Computed properties of Fe5Ni3 (R32)

Fe5Ni3 was modelled from Cr (Pm-3n) by replacing Cr by Mn, then replacing 62.5% of the Mn by Fe in an ordered pattern, then replacing Mn by Ni.

r2SCAN: meta-GGA DFT, gave the structure
PBEsol: plane-wave DFT, relaxed for itself
PET-OMat-S: machine-learned potential, relaxed for itself

Computing times, on virtual CPUs of a shared AMD EPYC server
Method | k-points | One run
r2SCAN | 9×9×9 | 3.2 min on 1 CPU
PBEsol | 9×9×9 | 2.4 min on 1 CPU
r2SCAN+rVV10 | 9×9×9 | 2.1 min on 1 CPU
PET-OMat-S | n/a | under 1 s on 1 CPU
PBEsol+DMFT (w2dynamics) | 10×10×10 | not given
One run is the wall time to compute the 8-atom cell from scratch, at fixed geometry with those k-points, plus any analysis of its bands, orbitals and charges, which differs between methods. DMFT's k-points and times are for primitive cells, which can have fewer atoms, and one run covers its bands and all the iterations of its loop.

r2SCAN tends to overstate a metal's moments. Bulk Fe5Ni3 was computed with parallel spins. At its relaxed geometry under PBEsol, the lower of two antiparallel starts ends about 60 meV per magnetic atom higher, and no other order was tried.

The crystal is trigonal (R32). Its primitive cell in fractional coordinates:
a, b, c = 4.534, 4.534, 4.534 Å; α, β, γ = 89.79°, 90.21°, 90.21°
Fe 0.9937 0.0063 0.0063
Fe 0.5063 0.4937 0.4937
Fe 0.25 0.9902 0.5098
Fe 0.4902 0.75 0.9902
Fe 0.0098 0.5098 0.75
Ni 0.75 0.0055 0.4945
Ni 0.5055 0.25 0.0055
Ni 0.9945 0.4945 0.25

At 0 K, r2SCAN finds no imaginary vibration at the zone centre. In r2SCAN it is unstable against its elements.

Property | r2SCAN | PBEsol | PET-OMat-S
Formation energy (eV/atom) | 0.036 | 0.110 | 0.099
Spin moment per atom (μB) | 2.09 | 1.88 | n/a
Volume per atom (Å³) | 11.65 | 11.16 | 11.58
Bulk modulus (GPa) | n/a | 199 | 175

It has no band gap in r2SCAN, and the states at the Fermi level are mainly Fe d and Ni d. The force field MEAM has no result, as it relaxes the crystal to another structure. Dynamical mean-field theory (PBEsol+DMFT in w2dynamics; U = 6.6 eV and J = 0.82 eV on Fe d; U = 8.5 eV and J = 0.93 eV on Ni d) describes the paramagnet at 600 K. Such results depend on U and J. The paramagnet is a bad metal, in which d electrons of Fe scatter too strongly to form quasiparticles, so it has no mass enhancement. It has unscreened d moments of up to 2.2 μB.

A sample of this composition has been made, with a cell that fits Fm-3m (Kądziołka-Gaweł et al., 2008).